Relaxed structures: Ca4Sc4AlZn15

A second Al atom was put on Zn sites at different distances from the first, in Al-doped CaScZn4. All runs used one cell of 24 atoms, in which the atoms and the lattice relaxed.

Ca4Sc4AlZn15 (R3m), relaxed in r2SCAN:
{"group": "R3m", "cell": {"a": 10.679, "c": 13.09}, "sites": [["Al", "3a", 0, 0, 0.3758], ["Ca", "3a", 0, 0, 0.0007], ["Ca", "9b", 0.1673, 0.3346, 0.3332], ["Sc", "3a", 0, 0, 0.7496], ["Sc", "9b", 0.1675, 0.335, 0.0828], ["Zn", "9b", 0.0833, 0.1666, 0.5422], ["Zn", "9b", 0.1667, 0.3334, 0.7095], ["Zn", "9b", 0.1693, 0.0847, 0.2077], ["Zn", "18c", 0.0012, 0.2499, 0.8746]]}

Ca4Sc4AlZn15 (R3m), relaxed in PBEsol:
{"group": "R3m", "cell": {"a": 10.604, "c": 12.989}, "sites": [["Al", "3a", 0, 0, 0.3759], ["Ca", "3a", 0, 0, 0.0004], ["Ca", "9b", 0.1672, 0.3344, 0.3332], ["Sc", "3a", 0, 0, 0.7497], ["Sc", "9b", 0.1672, 0.3344, 0.0829], ["Zn", "9b", 0.0834, 0.1668, 0.5426], ["Zn", "9b", 0.1667, 0.3334, 0.7094], ["Zn", "9b", 0.1694, 0.0847, 0.2073], ["Zn", "18c", 0.0012, 0.2499, 0.8747]]}

Ca4Sc4AlZn15 (R3m), relaxed in r2SCAN+rVV10:
{"group": "R3m", "cell": {"a": 10.634, "c": 13.028}, "sites": [["Al", "3a", 0, 0, 0.3759], ["Ca", "3a", 0, 0, 0.0006], ["Ca", "9b", 0.1674, 0.3347, 0.3331], ["Sc", "3a", 0, 0, 0.7496], ["Sc", "9b", 0.1673, 0.3346, 0.0829], ["Zn", "9b", 0.0834, 0.1668, 0.5423], ["Zn", "9b", 0.1667, 0.3334, 0.7094], ["Zn", "9b", 0.1693, 0.0847, 0.2076], ["Zn", "18c", 0.0012, 0.25, 0.8747]]}

Ca2Sc2AlZn7 (Cmm2), close pair, relaxed in r2SCAN:
{"group": "Cmm2", "cell": {"a": 10.694, "b": 10.714, "c": 7.564}, "sites": [["Al", "4e", 0, 0.3731, 0.3753], ["Ca", "2a", 0, 0, 0.0016], ["Ca", "2b", 0, 0.5, 0.9973], ["Ca", "4c", 0.25, 0.25, 0.501], ["Sc", "4d", 0.2467, 0.5, 0.2514], ["Sc", "4e", 0, 0.2507, 0.7477], ["Zn", "4d", 0.1239, 0, 0.626], ["Zn", "4d", 0.1252, 0.5, 0.6253], ["Zn", "4e", 0, 0.1222, 0.3773], ["Zn", "8f", 0.1265, 0.2499, 0.1222], ["Zn", "8f", 0.2492, 0.126, 0.876]]}

Ca2Sc2AlZn7 (Cmm2), close pair, relaxed in PBEsol:
{"group": "Cmm2", "cell": {"a": 10.618, "b": 10.642, "c": 7.506}, "sites": [["Al", "4e", 0, 0.3728, 0.3756], ["Ca", "2a", 0, 0, 0.0012], ["Ca", "2b", 0, 0.5, 0.998], ["Ca", "4c", 0.25, 0.25, 0.5009], ["Sc", "4d", 0.2474, 0.5, 0.2512], ["Sc", "4e", 0, 0.2504, 0.7482], ["Zn", "4d", 0.1238, 0, 0.6257], ["Zn", "4d", 0.1255, 0.5, 0.6263], ["Zn", "4e", 0, 0.1221, 0.3769], ["Zn", "8f", 0.1265, 0.2494, 0.1219], ["Zn", "8f", 0.2493, 0.1259, 0.8759]]}

Ca2Sc2AlZn7 (Cmm2), close pair, relaxed in r2SCAN+rVV10:
{"group": "Cmm2", "cell": {"a": 10.651, "b": 10.67, "c": 7.529}, "sites": [["Al", "4e", 0, 0.3729, 0.3754], ["Ca", "2a", 0, 0, 0.0015], ["Ca", "2b", 0, 0.5, 0.9973], ["Ca", "4c", 0.25, 0.25, 0.5011], ["Sc", "4d", 0.2473, 0.5, 0.2511], ["Sc", "4e", 0, 0.2505, 0.7481], ["Zn", "4d", 0.1239, 0, 0.6256], ["Zn", "4d", 0.1255, 0.5, 0.6258], ["Zn", "4e", 0, 0.1222, 0.3771], ["Zn", "8f", 0.1266, 0.2496, 0.1221], ["Zn", "8f", 0.2493, 0.1259, 0.876]]}

Ca2Sc2AlZn7 (P21), middle pair, relaxed in r2SCAN:
{"group": "P2_1", "cell": {"a": 7.562, "b": 7.571, "c": 7.563, "beta": 90.04}, "sites": [["Al", "2a", 0.3752, 0.3755, 0.3736], ["Ca", "2a", 0.0022, 0.0011, 0.7497], ["Ca", "2a", 0.4999, 0.999, 0.248], ["Sc", "2a", 0.2509, 0.2501, 0.002], ["Sc", "2a", 0.2531, 0.7478, 0.5], ["Zn", "2a", 0.1228, 0.3772, 0.627], ["Zn", "2a", 0.123, 0.8759, 0.1253], ["Zn", "2a", 0.1233, 0.1239, 0.3723], ["Zn", "2a", 0.1236, 0.6241, 0.8752], ["Zn", "2a", 0.3747, 0.876, 0.8752], ["Zn", "2a", 0.3751, 0.6248, 0.1243], ["Zn", "2a", 0.3757, 0.1246, 0.6267]]}

Ca2Sc2AlZn7 (P21), middle pair, relaxed in PBEsol:
{"group": "P2_1", "cell": {"a": 7.506, "b": 7.519, "c": 7.51, "beta": 90.01}, "sites": [["Al", "2a", 0.3754, 0.3756, 0.3735], ["Ca", "2a", 0.0017, 0.0008, 0.7499], ["Ca", "2a", 0.4998, 0.9992, 0.2485], ["Sc", "2a", 0.2506, 0.25, 0.0014], ["Sc", "2a", 0.2521, 0.7483, 0.4999], ["Zn", "2a", 0.1226, 0.3768, 0.6272], ["Zn", "2a", 0.1229, 0.1235, 0.3727], ["Zn", "2a", 0.1231, 0.8757, 0.1253], ["Zn", "2a", 0.1237, 0.6241, 0.8749], ["Zn", "2a", 0.3743, 0.8761, 0.8757], ["Zn", "2a", 0.3749, 0.1248, 0.6274], ["Zn", "2a", 0.3754, 0.6253, 0.1239]]}

Ca2Sc2AlZn7 (P21), middle pair, relaxed in r2SCAN+rVV10:
{"group": "P2_1", "cell": {"a": 7.53, "b": 7.538, "c": 7.532, "beta": 90.02}, "sites": [["Al", "2a", 0.3753, 0.6244, 0.1264], ["Ca", "2a", 0.0021, 0.9991, 0.7501], ["Ca", "2a", 0.4999, 0.001, 0.2521], ["Sc", "2a", 0.2506, 0.75, 0.4985], ["Sc", "2a", 0.2524, 0.2517, 0.0001], ["Zn", "2a", 0.1227, 0.623, 0.8729], ["Zn", "2a", 0.123, 0.8764, 0.1275], ["Zn", "2a", 0.1231, 0.1242, 0.3745], ["Zn", "2a", 0.1236, 0.3759, 0.6251], ["Zn", "2a", 0.3744, 0.1242, 0.6246], ["Zn", "2a", 0.3751, 0.3749, 0.3759], ["Zn", "2a", 0.3753, 0.8753, 0.873]]}

Ca2Sc2AlZn7 (Pm), far pair, relaxed in r2SCAN:
{"group": "Pm", "cell": {"a": 5.352, "b": 5.35, "c": 7.562, "beta": 90.04}, "sites": [["Al", "1a", 0.7522, 0, 0.6243], ["Ca", "1a", 0.0024, 0, 0.0009], ["Ca", "1b", 0.4977, 0.5, 0.4992], ["Sc", "1a", 0.5004, 0, 0.2529], ["Sc", "1b", 0.9958, 0.5, 0.7486], ["Zn", "1a", 0.2489, 0, 0.6233], ["Zn", "1b", 0.2527, 0.5, 0.1235], ["Zn", "1b", 0.7483, 0.5, 0.1245], ["Zn", "2c", 0.0001, 0.2493, 0.3739], ["Zn", "2c", 0.5007, 0.2528, 0.8775]]}

Ca2Sc2AlZn7 (Pm), far pair, relaxed in PBEsol:
{"group": "Pm", "cell": {"a": 5.317, "b": 5.312, "c": 7.504, "beta": 90.01}, "sites": [["Al", "1a", 0.7522, 0, 0.6242], ["Ca", "1a", 0.0018, 0, 0.0008], ["Ca", "1b", 0.4981, 0.5, 0.4994], ["Sc", "1a", 0.5001, 0, 0.2522], ["Sc", "1b", 0.9968, 0.5, 0.749], ["Zn", "1a", 0.2492, 0, 0.6232], ["Zn", "1b", 0.2523, 0.5, 0.1237], ["Zn", "1b", 0.7481, 0.5, 0.1245], ["Zn", "2c", 0.0008, 0.2494, 0.3736], ["Zn", "2c", 0.4999, 0.2528, 0.8779]]}

Ca2Sc2AlZn7 (Pm), far pair, relaxed in r2SCAN+rVV10:
{"group": "Pm", "cell": {"a": 5.331, "b": 5.328, "c": 7.528, "beta": 90.0}, "sites": [["Al", "1a", 0.2478, 0, 0.6242], ["Ca", "1a", 0.9978, 0, 0.001], ["Ca", "1b", 0.5023, 0.5, 0.499], ["Sc", "1a", 0.5, 0, 0.2525], ["Sc", "1b", 0.0035, 0.5, 0.749], ["Zn", "1a", 0.7509, 0, 0.6234], ["Zn", "1b", 0.2517, 0.5, 0.1244], ["Zn", "1b", 0.7476, 0.5, 0.1236], ["Zn", "2c", 0.4997, 0.253, 0.8776], ["Zn", "2c", 0.9996, 0.2496, 0.3738]]}
